Relaxed structures: MnNi

A uniaxial stress strained MnNi along [010]. Positive strain is tensile. Indices refer to the conventional cell of the ordered crystal (Amm2). On the hexagonal axes of the simpler crystal in which Mn and Ni aren't told apart, [010] is of the type <11-20>. The atoms and the rest of the lattice relaxed, so that the only stress is the imposed one.

MnNi (Amm2), spin-polarized, relaxed in optB88-vdW (VASP):
{"group": "Amm2", "cell": {"a": 4.066, "b": 2.55, "c": 4.326}, "sites": [["Mn", "2a", 0, 0, 0.9996], ["Ni", "2b", 0.5, 0, 0.6671]]}

MnNi (Amm2), spin-polarized, relaxed in LDA (CP2K):
{"group": "Amm2", "cell": {"a": 3.969, "b": 2.492, "c": 4.219}, "sites": [["Mn", "2a", 0, 0, 0.0007], ["Ni", "2b", 0.5, 0, 0.6659]]}

MnNi (Amm2), +1% uniaxial strain along [010], spin-polarized, relaxed in PBEsol (GPAW):
{"group": "Amm2", "cell": {"a": 4.006, "b": 2.532, "c": 4.253}, "sites": [["Mn", "2a", 0, 0, 0.0019], ["Ni", "2b", 0.5, 0, 0.6648]]}

MnNi (Amm2), +1% uniaxial strain along [010], spin-polarized, relaxed in optB88-vdW (VASP):
{"group": "Amm2", "cell": {"a": 4.059, "b": 2.576, "c": 4.309}, "sites": [["Mn", "2a", 0, 0, 0.0012], ["Ni", "2b", 0.5, 0, 0.6655]]}

MnNi (Amm2), +1% uniaxial strain along [010], spin-polarized, relaxed in LDA (CP2K):
{"group": "Amm2", "cell": {"a": 3.964, "b": 2.517, "c": 4.202}, "sites": [["Mn", "2a", 0, 0, 0.0021], ["Ni", "2b", 0.5, 0, 0.6646]]}

MnNi (Amm2), +2% uniaxial strain along [010], spin-polarized, relaxed in PBEsol (GPAW):
{"group": "Amm2", "cell": {"a": 4.001, "b": 2.558, "c": 4.237}, "sites": [["Mn", "2a", 0, 0, 0.0032], ["Ni", "2b", 0.5, 0, 0.6635]]}

MnNi (Amm2), +2% uniaxial strain along [010], spin-polarized, relaxed in optB88-vdW (VASP):
{"group": "Amm2", "cell": {"a": 4.052, "b": 2.601, "c": 4.29}, "sites": [["Mn", "2a", 0, 0, 0.0029], ["Ni", "2b", 0.5, 0, 0.6637]]}

MnNi (Amm2), +3% uniaxial strain along [010], spin-polarized, relaxed in PBEsol (GPAW):
{"group": "Amm2", "cell": {"a": 3.995, "b": 2.583, "c": 4.219}, "sites": [["Mn", "2a", 0, 0, 0.0049], ["Ni", "2b", 0.5, 0, 0.6617]]}

MnNi (Amm2), +3% uniaxial strain along [010], spin-polarized, relaxed in optB88-vdW (VASP):
{"group": "Amm2", "cell": {"a": 4.044, "b": 2.627, "c": 4.271}, "sites": [["Mn", "2a", 0, 0, 0.0051], ["Ni", "2b", 0.5, 0, 0.6616]]}

MnNi (Amm2), +3% uniaxial strain along [010], other dimensions held, spin-polarized, relaxed in PBEsol (GPAW):
{"group": "Amm2", "cell": {"a": 4.011, "b": 2.583, "c": 4.268}, "sites": [["Mn", "2a", 0, 0, 0.0034], ["Ni", "2b", 0.5, 0, 0.6632]]}

MnNi (Amm2), +3% uniaxial strain along [010], other dimensions held, spin-polarized, relaxed in optB88-vdW (VASP):
{"group": "Amm2", "cell": {"a": 4.066, "b": 2.627, "c": 4.326}, "sites": [["Mn", "2a", 0, 0, 0.0034], ["Ni", "2b", 0.5, 0, 0.6632]]}

MnNi (Amm2), +3% uniaxial strain along [010], other dimensions held, spin-polarized, relaxed in LDA (CP2K):
{"group": "Amm2", "cell": {"a": 3.969, "b": 2.567, "c": 4.219}, "sites": [["Mn", "2a", 0, 0, 0.0039], ["Ni", "2b", 0.5, 0, 0.6628]]}
